Relaxed structures: In2Te

Superlattices of In2Te and In2S were built with (001) interfaces. Each has n planes of Te and then n of S, and n was varied. Each stands free: its atoms and lattice relaxed, so the two kinds of layer share one in-plane lattice. The two pure crystals are given unstrained, in the same structure.

In4TeS (Cm), 1 + 1 superlattice, unstable to distortion according to a learned potential, relaxed in r2SCAN (VASP):
{"group": "Cm", "cell": {"a": 12.822, "b": 4.149, "c": 6.393, "beta": 91.82}, "sites": [["In", "2a", 0.0209, 0, 0.7542], ["In", "2a", 0.1571, 0.5, 0.1725], ["In", "2a", 0.3277, 0, 0.7594], ["In", "2a", 0.4959, 0.5, 0.2788], ["S", "2a", 0.1762, 0.5, 0.7653], ["Te", "2a", 0.3221, 0, 0.2698]]}

In4TeS (C2/m), 2 + 2 superlattice, relaxed in r2SCAN (VASP):
{"group": "C2/m", "cell": {"a": 12.869, "b": 4.22, "c": 12.364, "beta": 90.11}, "sites": [["In", "4i", 0.0067, 0, 0.8766], ["In", "4i", 0.0261, 0, 0.3756], ["In", "4i", 0.1624, 0.5, 0.1509], ["In", "4i", 0.1685, 0.5, 0.616], ["S", "4i", 0.1772, 0.5, 0.3782], ["Te", "4i", 0.1735, 0.5, 0.8768]]}

In2S (Cmcm), relaxed in PBEsol (VASP):
{"group": "Cmcm", "cell": {"a": 3.897, "b": 12.575, "c": 5.852}, "sites": [["In", "4c", 0, 0.0219, 0.25], ["In", "4c", 0, 0.3311, 0.25], ["S", "4c", 0, 0.3206, 0.75]]}
